Relaxed structures: In5S7

One point defect at a time was put into In5S7: S vacancy (site 1 of 4); In vacancy (site 3 of 3). The perfect cell has 36 atoms. Its lattice was held, and the atoms relaxed.

A neutral S vacancy (site 1 of 4) in In5S7 (C2/m), 36-atom cell, relaxed in r2SCAN:
{"group": "C2/m", "cell": {"a": 12.728, "b": 11.37, "c": 11.469, "beta": 97.69}, "sites": [["In", "2a", 0, 0, 0], ["In", "4g", 0, 0.3329, 0], ["In", "4i", 0.1382, 0.5, 0.4494], ["In", "4i", 0.2004, 0.5, 0.8467], ["In", "8j", 0.1098, 0.1605, 0.4579], ["In", "8j", 0.2, 0.1655, 0.846], ["S", "4h", 0, 0.3526, 0.5], ["S", "4i", 0.064, 0, 0.7995], ["S", "4i", 0.1527, 0.5, 0.0691], ["S", "4i", 0.2252, 0, 0.3597], ["S", "8j", 0.0648, 0.3331, 0.8036], ["S", "8j", 0.1524, 0.1651, 0.0671], ["S", "8j", 0.2358, 0.3288, 0.361]]}

A neutral S vacancy (site 1 of 4) in In5S7 (C2/m), 36-atom cell, relaxed in PBEsol:
{"group": "C2/m", "cell": {"a": 12.565, "b": 11.301, "c": 11.336, "beta": 99.14}, "sites": [["In", "2a", 0, 0, 0], ["In", "4g", 0, 0.332, 0], ["In", "4i", 0.1345, 0.5, 0.4421], ["In", "4i", 0.1935, 0.5, 0.8459], ["In", "8j", 0.1113, 0.1661, 0.4347], ["In", "8j", 0.1957, 0.1656, 0.8444], ["S", "4h", 0, 0.3457, 0.5], ["S", "4i", 0.0564, 0, 0.7945], ["S", "4i", 0.1536, 0.5, 0.0687], ["S", "4i", 0.23, 0, 0.3553], ["S", "8j", 0.0562, 0.3322, 0.7983], ["S", "8j", 0.1541, 0.1651, 0.0665], ["S", "8j", 0.2414, 0.3312, 0.3623]]}

A neutral In vacancy (site 3 of 3) in In5S7 (C2/m), 36-atom cell, relaxed in r2SCAN:
35
Lattice="6.3636 -5.6849 -0.0752 6.3636 5.6849 -0.0752 -1.3993 0 11.3831" pbc="T T T"
In 0.001 0 0.039
S 8.193 -3.739 0.638
S 8.193 3.739 0.638
S 8.165 0 0.709
In 9.953 -1.89 1.585
In 3.533 0 1.602
In 9.953 1.89 1.585
S 5.213 -1.872 2.121
S 11.598 0 2.11
S 5.213 1.872 2.121
S 2.248 0 3.905
S 8.887 -1.805 4.034
S 8.887 1.805 4.034
In 7.601 -3.817 5.118
In 7.601 3.817 5.118
In 7.238 0 5.189
S 5.809 -2.148 5.441
S 5.809 2.148 5.441
S 11.968 0 5.752
In 3.962 -3.764 6.275
In 3.962 3.764 6.275
S 8.799 0 7.221
S 2.657 -1.837 7.294
S 2.657 1.837 7.294
S 6.016 -1.874 9.023
S 6.016 1.874 9.023
S -0.321 0 9.176
In 1.338 -1.939 9.522
In 1.338 1.939 9.522
In 7.659 0 9.604
S 3.098 -3.821 10.528
S 3.066 0 10.506
S 3.098 3.821 10.528
In 4.897 -1.89 11.254
In 4.897 1.89 11.254

A neutral In vacancy (site 3 of 3) in In5S7 (C2/m), 36-atom cell, relaxed in PBEsol:
35
Lattice="6.2808 -5.6504 -0.1544 6.2808 5.6504 -0.1544 -1.5246 0 11.233" pbc="T T T"
In -0.005 0 0.066
S 8.097 -3.712 0.515
S 8.097 3.712 0.515
S 8.049 0 0.589
In 9.842 -1.884 1.458
In 3.517 0 1.541
In 9.842 1.884 1.458
S 11.471 0 2.007
S 5.198 -1.858 2.058
S 5.198 1.858 2.058
S 2.19 0 3.808
S 8.704 -1.79 3.861
S 8.704 1.79 3.861
In 7.43 -3.799 4.93
In 7.43 3.799 4.93
In 7.074 0 4.999
S 5.631 -2.136 5.243
S 5.631 2.136 5.243
S -0.789 0 5.847
In 3.839 -3.737 6.187
In 3.839 3.737 6.187
S 8.616 0 7.031
S 2.554 -1.789 7.181
S 2.554 1.789 7.181
S 5.76 -1.862 8.744
S 5.76 1.862 8.744
S -0.525 0 9.015
In 1.151 -1.925 9.344
In 1.151 1.925 9.344
In 7.398 0 9.359
S 2.909 -3.801 10.345
S 2.867 0 10.3
S 2.909 3.801 10.345
In 4.691 -1.878 11.007
In 4.691 1.878 11.007
